Relaxed structures: InGaSeTe

In InGaSeTe, one In atom in 8 was replaced by Cd or Hg. All runs used one cell of 32 atoms, in which the atoms and the lattice relaxed.

Cd substituting for In in InGaSeTe (P-6m2), 1 in 8, relaxed in PBE+D3(BJ) (VASP):
{"group": "P3m1", "cell": {"a": 8.024, "c": 16.623}, "sites": [["Cd", "1a", 0, 0, 0.9188], ["Ga", "1b", "1/3", "2/3", 0.4265], ["Ga", "1b", "1/3", "2/3", 0.5747], ["Ga", "3d", 0.3338, 0.1669, 0.4266], ["Ga", "3d", 0.3339, 0.167, 0.5743], ["In", "1a", 0, 0, 0.0807], ["In", "3d", 0.0071, 0.5035, 0.0824], ["In", "3d", 0.0087, 0.5044, 0.9153], ["Se", "1a", 0, 0, 0.3627], ["Se", "1a", 0, 0, 0.6379], ["Se", "3d", 0.5001, 0.0002, 0.3622], ["Se", "3d", 0.5002, 0.0004, 0.6386], ["Te", "1c", "2/3", "1/3", 0.174], ["Te", "1c", "2/3", "1/3", 0.8259], ["Te", "3d", 0.1649, 0.3299, 0.8199], ["Te", "3d", 0.1661, 0.3322, 0.1804]]}

Hg substituting for In in InGaSeTe (P-6m2), 1 in 8, spin-polarized, relaxed in PBE+D3(BJ) (VASP):
{"group": "P3m1", "cell": {"a": 8.028, "c": 16.61}, "sites": [["Ga", "1b", "1/3", "2/3", 0.4262], ["Ga", "1b", "1/3", "2/3", 0.5745], ["Ga", "3d", 0.3336, 0.1668, 0.4262], ["Ga", "3d", 0.334, 0.167, 0.574], ["Hg", "1a", 0, 0, 0.9276], ["In", "1a", 0, 0, 0.0873], ["In", "3d", 0.006, 0.503, 0.0811], ["In", "3d", 0.0092, 0.5046, 0.914], ["Se", "1a", 0, 0, 0.3621], ["Se", "1a", 0, 0, 0.6375], ["Se", "3d", 0.5001, 0.0003, 0.3619], ["Se", "3d", 0.5001, 0.0003, 0.6384], ["Te", "1c", "2/3", "1/3", 0.1728], ["Te", "1c", "2/3", "1/3", 0.8249], ["Te", "3d", 0.1628, 0.3256, 0.8197], ["Te", "3d", 0.1686, 0.3371, 0.1803]]}
